Relaxed structures: In4PAs3

One point defect at a time was put into In4PAs3: As-on-P antisite; In-on-As antisite (site 1 of 3); As vacancy (site 2 of 3). The perfect cell has 32 atoms. Its lattice was held, and the atoms relaxed.

A neutral As-on-P antisite in In4PAs3 (P3m1), 32-atom cell, relaxed in PBE (VASP):
{"group": "P3m1", "cell": {"a": 8.657, "c": 14.22}, "sites": [["As", "1a", 0, 0, 0.1868], ["As", "1a", 0, 0, 0.6878], ["As", "1c", "2/3", "1/3", 0.4415], ["As", "1c", "2/3", "1/3", 0.9339], ["As", "3d", 0.1673, 0.3345, 0.9349], ["As", "3d", 0.1675, 0.3349, 0.4393], ["As", "3d", 0.5005, 0.001, 0.1874], ["In", "1a", 0, 0, 0.5005], ["In", "1a", 0, 0, 0.9979], ["In", "1c", "2/3", "1/3", 0.2531], ["In", "1c", "2/3", "1/3", 0.7453], ["In", "3d", 0.0004, 0.5002, 0.5057], ["In", "3d", 0.1669, 0.3338, 0.2511], ["In", "3d", 0.1699, 0.3398, 0.7465], ["In", "3d", 0.5003, 0.0006, 0.9993], ["P", "3d", 0.5, 0.0001, 0.6882]]}

A neutral In-on-As antisite (site 1 of 3) in In4PAs3 (P3m1), 32-atom cell, relaxed in PBE (VASP):
{"group": "P3m1", "cell": {"a": 8.657, "c": 14.22}, "sites": [["As", "1a", 0, 0, 0.9342], ["As", "1b", "1/3", "2/3", 0.1917], ["As", "3d", 0.005, 0.5025, 0.9343], ["As", "3d", 0.3361, 0.1681, 0.1812], ["As", "3d", 0.5007, 0.0014, 0.4395], ["In", "1a", 0, 0, 0.2399], ["In", "1a", 0, 0, 0.4308], ["In", "1a", 0, 0, 0.7461], ["In", "1b", "1/3", "2/3", 0.004], ["In", "1b", "1/3", "2/3", 0.5037], ["In", "3d", 0.0046, 0.5023, 0.7478], ["In", "3d", 0.3367, 0.1684, 0.9945], ["In", "3d", 0.3443, 0.1722, 0.5149], ["In", "3d", 0.5022, 0.0044, 0.2493], ["P", "1b", "1/3", "2/3", 0.6859], ["P", "3d", 0.3374, 0.1687, 0.6944]]}

A neutral As vacancy (site 2 of 3) in In4PAs3 (P3m1), 32-atom cell, spin-polarized, relaxed in PBE (VASP):
{"group": "P3m1", "cell": {"a": 8.657, "c": 14.22}, "sites": [["As", "1c", "2/3", "1/3", 0.4405], ["As", "1c", "2/3", "1/3", 0.9322], ["As", "3d", 0.0011, 0.5005, 0.1878], ["As", "3d", 0.1656, 0.3312, 0.4379], ["As", "3d", 0.166, 0.332, 0.9376], ["In", "1a", 0, 0, 0.0075], ["In", "1a", 0, 0, 0.5071], ["In", "1c", "2/3", "1/3", 0.2511], ["In", "1c", "2/3", "1/3", 0.7435], ["In", "3d", 0.0007, 0.5004, 0.504], ["In", "3d", 0.1576, 0.3152, 0.2469], ["In", "3d", 0.1662, 0.3325, 0.7464], ["In", "3d", 0.5011, 0.0023, 0.9997], ["P", "1a", 0, 0, 0.6895], ["P", "3d", 0.001, 0.5005, 0.6882]]}
